Computed properties of Lu2Mn3NiGa4 (C222)

This crystal was modelled from LuMn2Ge2 (I4/mmm) by replacing 25% of the Mn by Ni in an ordered pattern, then replacing Ge by Ga.

Our DFT code relaxed the cell in PBEsol, with our DFT code's soft PAW datasets, plane waves to 420 eV, Gaussian smearing of 0.1 eV. A copy was also relaxed with the hybrid HSE06 (our DFT code) and the machine-learned potential MACE-MPA-0.

Computing times, on virtual CPUs of a shared AMD EPYC server
Method | k-points | One run
PBEsol (our DFT code) | 6×5×6 | 2.5 min on 1 CPU
v2-sregTM (VASP) | 6×5×6 | not given
r2SCAN (our DFT code) | 6×5×6 | 2.3 min on 1 CPU
HSE06 (our DFT code) | 6×5×6 | 1.9 min on 12 CPUs
MACE-MPA-0 | n/a | under 1 s on 1 CPU
PBEsol+DMFT (w2dynamics) | 6×8×8 | not given
One run is the wall time to compute the 10-atom cell from scratch, at fixed geometry with those k-points, plus any analysis of its bands, orbitals and charges, which differs between methods. DMFT's k-points and times are for primitive cells, which can have fewer atoms, and one run covers its bands and all the iterations of its loop.

The formation energy's elemental references include antiferromagnetic fcc Mn. HSE06 tends to make a metal's bands too wide and its moments too large, so a GGA is often nearer to measurement. The density of states is a broadened average over interpolated bands, and can be 20% or more from the value at the Fermi level itself. Bulk Lu2Mn3NiGa4 was computed with parallel spins. At its relaxed geometry under PBEsol, the lower of two antiparallel starts ends about 25 meV per magnetic atom lower, so the moment, gap and stability given are not the ground state's.

data_Lu2Mn3NiGa4
_symmetry_space_group_name_H-M 'C222'
_symmetry_Int_Tables_number 21
_cell_length_a 5.405
_cell_length_b 10.899
_cell_length_c 5.405
_cell_angle_alpha 90
_cell_angle_beta 90
_cell_angle_gamma 90
loop_
_atom_site_label
_atom_site_fract_x
_atom_site_fract_y
_atom_site_fract_z
Ni1 0 0.5 0
Mn1 0 0 0.5
Mn2 0 0 0
Mn3 0 0.5 0.5
Ga1 0.2506 0.1364 0.2479
Lu1 0.25 0.25 0.7485

At 0 K, PBEsol finds no imaginary vibration at the zone centre.

Property | PBEsol | HSE06 | MACE-MPA-0
Formation energy (eV/atom) | −0.295 | n/a | −0.348
Spin moment per atom (μB) | 0.72 | 1.21 | n/a
Volume per atom (Å³) | 15.92 | n/a | 16.98
Bulk modulus (GPa) | n/a | n/a | 87
Density of states at E_F (states/eV per atom) | 0.73 | 0.42 | n/a
Highest phonon at Γ (cm⁻¹) | 300 | n/a | 241

It has no band gap in PBEsol. It has none in HSE06 either. Dynamical mean-field theory (PBEsol+DMFT in w2dynamics; U = 6 eV and J = 0.76 eV on Mn d; U = 8.5 eV and J = 0.93 eV on Ni d; no 4f states) describes the paramagnet at 600 K. Such results depend on U and J. The paramagnet is a bad metal, in which d electrons of Mn scatter too strongly to form quasiparticles, so it has no mass enhancement. It has unscreened d moments of up to 2.8 μB.